Relaxed structures: HfAuAl

In HfAuAl, every Hf atom was replaced by Ti or Zr. Each began in the structure of HfAuAl, and the atoms and the lattice relaxed within its symmetry.

HfAuAl (F-43m), relaxed in r2SCAN (our DFT code):
{"group": "F-43m", "cell": {"a": 6.25}, "sites": [["Al", "4b", 0, 0, 0.5], ["Au", "4c", 0.25, 0.25, 0.25], ["Hf", "4a", 0, 0, 0]]}

HfAuAl (F-43m), relaxed in rSCAN (VASP):
{"group": "F-43m", "cell": {"a": 6.237}, "sites": [["Al", "4b", 0, 0, 0.5], ["Au", "4c", 0.25, 0.25, 0.25], ["Hf", "4a", 0, 0, 0]]}

HfAuAl (F-43m), relaxed in PBEsol0 (VASP):
{"group": "F-43m", "cell": {"a": 6.186}, "sites": [["Al", "4b", 0, 0, 0.5], ["Au", "4c", 0.25, 0.25, 0.25], ["Hf", "4a", 0, 0, 0]]}

HfAuAl (F-43m), relaxed in rev-vdW-DF2 (CP2K):
{"group": "F-43m", "cell": {"a": 6.25}, "sites": [["Al", "4b", 0, 0, 0.5], ["Au", "4c", 0.25, 0.25, 0.25], ["Hf", "4a", 0, 0, 0]]}

TiAuAl (F-43m), relaxed in rSCAN (VASP):
{"group": "F-43m", "cell": {"a": 6.065}, "sites": [["Al", "4b", 0, 0, 0.5], ["Au", "4c", 0.25, 0.25, 0.25], ["Ti", "4a", 0, 0, 0]]}

TiAuAl (F-43m), relaxed in PBEsol0 (VASP):
{"group": "F-43m", "cell": {"a": 6.001}, "sites": [["Al", "4b", 0, 0, 0.5], ["Au", "4c", 0.25, 0.25, 0.25], ["Ti", "4a", 0, 0, 0]]}

TiAuAl (F-43m), relaxed in rev-vdW-DF2 (CP2K):
{"group": "F-43m", "cell": {"a": 6.075}, "sites": [["Al", "4b", 0, 0, 0.5], ["Au", "4c", 0.25, 0.25, 0.25], ["Ti", "4a", 0, 0, 0]]}

ZrAuAl (F-43m), relaxed in rSCAN (VASP):
{"group": "F-43m", "cell": {"a": 6.289}, "sites": [["Al", "4b", 0, 0, 0.5], ["Au", "4c", 0.25, 0.25, 0.25], ["Zr", "4a", 0, 0, 0]]}

ZrAuAl (F-43m), relaxed in PBEsol0 (VASP):
{"group": "F-43m", "cell": {"a": 6.232}, "sites": [["Al", "4b", 0, 0, 0.5], ["Au", "4c", 0.25, 0.25, 0.25], ["Zr", "4a", 0, 0, 0]]}

ZrAuAl (F-43m), relaxed in rev-vdW-DF2 (CP2K):
{"group": "F-43m", "cell": {"a": 6.299}, "sites": [["Al", "4b", 0, 0, 0.5], ["Au", "4c", 0.25, 0.25, 0.25], ["Zr", "4a", 0, 0, 0]]}

TiAuAl (F-43m), held on the lattice of HfAuAl, relaxed in r2SCAN (our DFT code):
{"group": "F-43m", "cell": {"a": 6.25}, "sites": [["Al", "4b", 0, 0, 0.5], ["Au", "4c", 0.25, 0.25, 0.25], ["Ti", "4a", 0, 0, 0]]}

TiAuAl (F-43m), held on the lattice of HfAuAl, relaxed in PBEsol (our DFT code):
{"group": "F-43m", "cell": {"a": 6.22}, "sites": [["Al", "4b", 0, 0, 0.5], ["Au", "4c", 0.25, 0.25, 0.25], ["Ti", "4a", 0, 0, 0]]}

TiAuAl (F-43m), held on the lattice of HfAuAl, relaxed in rSCAN (VASP):
{"group": "F-43m", "cell": {"a": 6.238}, "sites": [["Al", "4b", 0, 0, 0.5], ["Au", "4c", 0.25, 0.25, 0.25], ["Ti", "4a", 0, 0, 0]]}

TiAuAl (F-43m), held on the lattice of HfAuAl, relaxed in PBEsol0 (VASP):
{"group": "F-43m", "cell": {"a": 6.186}, "sites": [["Al", "4b", 0, 0, 0.5], ["Au", "4c", 0.25, 0.25, 0.25], ["Ti", "4a", 0, 0, 0]]}

TiAuAl (F-43m), held on the lattice of HfAuAl, relaxed in rev-vdW-DF2 (CP2K):
{"group": "F-43m", "cell": {"a": 6.25}, "sites": [["Al", "4b", 0, 0, 0.5], ["Au", "4c", 0.25, 0.25, 0.25], ["Ti", "4a", 0, 0, 0]]}
